Relaxed structures: Ba2SrIn

Films of Ba2SrIn were cut with (100) or (110) faces. Each has the bulk's composition, and bare surfaces. Indices refer to the conventional cell of the ordered crystal (I-4). The in-plane lattice was held at the bulk's, and all atoms relaxed.

The (100) surface of Ba2SrIn (I-4), 14.1 Å film, relaxed in PBEsol:
32
Lattice="7.3504 0 0 0 14.0697 0 0 0 26.1592" pbc="T T F"
Ba 1.695 1.838 6.59
Ba 7.29 8.611 7.277
In 5.49 2.745 7.366
Ba 3.83 5.854 7.694
Ba 5.76 13.457 7.712
Sr 3.635 10.121 8.576
In 2.022 13.223 8.874
Sr 7.344 4.77 9.241
Sr 3.516 2.246 10.039
In 5.622 7.815 10.146
Sr 0.103 10.906 10.751
Ba 7.317 1.159 11.199
Ba 1.957 7.49 11.196
Ba 3.615 12.344 11.882
In 1.66 4.081 12.348
Ba 5.298 5.122 12.596
Ba 5.298 8.947 13.563
In 1.66 9.989 13.812
Ba 3.615 1.726 14.277
Ba 1.957 6.58 14.963
Ba 7.317 12.911 14.961
Sr 0.103 3.163 15.408
In 5.622 6.255 16.014
Sr 3.516 11.823 16.12
Sr 7.344 9.299 16.918
In 2.022 0.846 17.285
Sr 3.635 3.949 17.583
Ba 5.76 0.613 18.447
Ba 3.83 8.216 18.465
In 5.49 11.325 18.793
Ba 7.29 5.459 18.882
Ba 1.695 12.232 19.57

The (110) surface of Ba2SrIn (I-4), 10.0 Å film, relaxed in PBEsol:
16
Lattice="7.3504 0 0 -3.6752 9.9488 0 0 0 22.1983" pbc="T T F"
Ba 3.722 2.344 6.599
Sr 0.07 0.309 6.821
Ba -0.131 5.057 7.72
In -1.97 8.067 8.752
In 5.714 2.33 9.235
Ba 1.561 8.579 9.588
Ba 1.793 1.61 10.009
Sr 3.942 5.165 10.087
Sr 0.267 4.784 12.111
Ba -1.883 8.339 12.189
Ba 5.236 1.37 12.61
In 2.039 7.618 12.963
In 1.706 1.881 13.447
Ba 3.544 4.892 14.478
Sr 3.745 9.639 15.377
Ba 0.047 7.605 15.599
